Monoclinic LaIrO4 from first principles

The starting structure is a calculated one from the Alexandria database (agm005856787).

The geometry is from r2SCAN (our DFT code, 500 eV cutoff) under symmetry constraints. Values from PBEsol (our DFT code) and the machine-learned potential MACE-MPA-0 follow a separate relaxation.

Computing times, on virtual CPUs of a shared AMD EPYC server
Method | k-points | One run
r2SCAN (our DFT code) | 4×5×4 | 1.8 min on 2 CPUs
r2SCAN (VASP) | 4×5×4 | not given
PBEsol (our DFT code) | 4×5×4 | 88 s on 1 CPU
r2SCAN+rVV10 (our DFT code) | 4×5×4 | 94 s on 1 CPU
MS-B86bl (VASP) | 4×5×4 | not given
HSE06 (VASP) | 2×3×2 | not given
MACE-MPA-0 | n/a | under 1 s on 1 CPU
One run is the wall time to compute the 24-atom cell from scratch, at fixed geometry with those k-points, plus any analysis of its bands, orbitals and charges, which differs between methods.

The density of states is a broadened average over interpolated bands, and can be 20% or more from the value at the Fermi level itself.

Formation energy (eV/atom): r2SCAN gives −2.035, PBEsol gives −1.934, MACE-MPA-0 gives −2.050
Volume per atom (Å³): r2SCAN gives 13.18, PBEsol gives 12.98, MACE-MPA-0 gives 13.62
Density of states within 0.4 eV of E_F (states/eV per atom): r2SCAN gives 0.64, PBEsol gives 0.65
Highest phonon at Γ (cm⁻¹): PBEsol gives 683, MACE-MPA-0 gives 626

It has no band gap in r2SCAN, and the states at the Fermi level are mainly Ir d and O p.

At 0 K, PBEsol finds it unstable against strain.

data_LaIrO4
_symmetry_space_group_name_H-M 'P21/c'
_symmetry_Int_Tables_number 14
_cell_length_a 7.625
_cell_length_b 5.578
_cell_length_c 7.589
_cell_angle_alpha 90
_cell_angle_beta 101.48
_cell_angle_gamma 90
loop_
_atom_site_label
_atom_site_fract_x
_atom_site_fract_y
_atom_site_fract_z
O1 0.1213 0.5277 0.1744
O2 0.1747 0.992 0.1313
O3 0.6617 0.3514 0.0472
O4 0.4564 0.4341 0.302
La1 0.1609 0.2265 0.4044
Ir1 0.6596 0.2318 0.2934